Computed properties of HfTa3Mn2Au18 (I4mm)

This crystal was built from Nb2MnPt9 (P4/mmm) by replacing Pt by Au, then replacing Nb by Hf, then replacing 75% of the Hf by Ta in an ordered pattern.

Structure relaxed by r2SCAN in our DFT code. Relaxed separately: PBEsol (our DFT code).

Computing times, on virtual CPUs of a shared AMD EPYC server
Method | k-points | One run
r2SCAN (our DFT code) | 5×5×5 | 4.6 min on 6 CPUs
r2SCAN (VASP) | 5×5×5 | not given
PBEsol (our DFT code) | 5×5×5 | 4.9 min on 2 CPUs
r2SCAN (our DFT code, second run) | 5×5×5 | 3.5 min on 4 CPUs
PBEsol+DMFT (w2dynamics) | 6×6×6 | not given
One run is the wall time to compute the 24-atom cell from scratch, at fixed geometry with those k-points, plus any analysis of its bands, orbitals and charges, which differs between methods. DMFT's k-points and times are for primitive cells, which can have fewer atoms, and one run covers its bands and all the iterations of its loop.

The formation energy's elemental references include antiferromagnetic fcc Mn. The density of states is a broadened average over interpolated bands, and can be 20% or more from the value at the Fermi level itself. Bulk HfTa3Mn2Au18 was computed with parallel spins. At its relaxed geometry under PBEsol, one antiparallel start ends within 15 meV per magnetic atom, so the true order is left open.

data_HfTa3Mn2Au18
_symmetry_space_group_name_H-M 'I4mm'
_symmetry_Int_Tables_number 107
_cell_length_a 5.865
_cell_length_b 5.865
_cell_length_c 24.707
_cell_angle_alpha 90
_cell_angle_beta 90
_cell_angle_gamma 90
loop_
_atom_site_label
_atom_site_fract_x
_atom_site_fract_y
_atom_site_fract_z
Mn1 0 0 0.0003
Mn2 0 0 0.5006
Ta1 0 0 0.1641
Ta2 0 0 0.6648
Ta3 0 0 0.3353
Hf1 0 0 0.8345
Au1 0 0.5 0.0004
Au2 0.2481 0.2481 0.2495
Au3 0 0.5 0.1662
Au4 0 0.5 0.3334
Au5 0.2499 0.2499 0.0837
Au6 0.2493 0.2493 0.4169

At 0 K, the machine-learned potential PET-OMat-S finds a vibration that is very soft or unstable. In r2SCAN it is unstable against its elements.

Method | Formation energy (eV/atom) | Spin moment per atom (μB) | Volume per atom (Å³) | Density of states within 0.4 eV of E_F (states/eV per atom)
r2SCAN | 0.042 | 0.47 | 17.71 | 0.75
PBEsol | 0.090 | 0.43 | 17.18 | 1.03

It has no band gap in r2SCAN, and the states at the Fermi level are mainly Ta d and Au d. In VASP, r2SCAN gives a spin moment per atom of 0.41 μB and a density of states within 0.4 eV of E_F of 0.87 states/eV per atom. Dynamical mean-field theory (PBEsol+DMFT in w2dynamics; U = 6 eV and J = 0.76 eV on Mn d) describes the paramagnet at 600 K. Such results depend on U and J. The paramagnet is a metal whose carriers scatter strongly off the large moments of Mn, so no mass enhancement is given. It has unscreened d moments of up to 3.8 μB.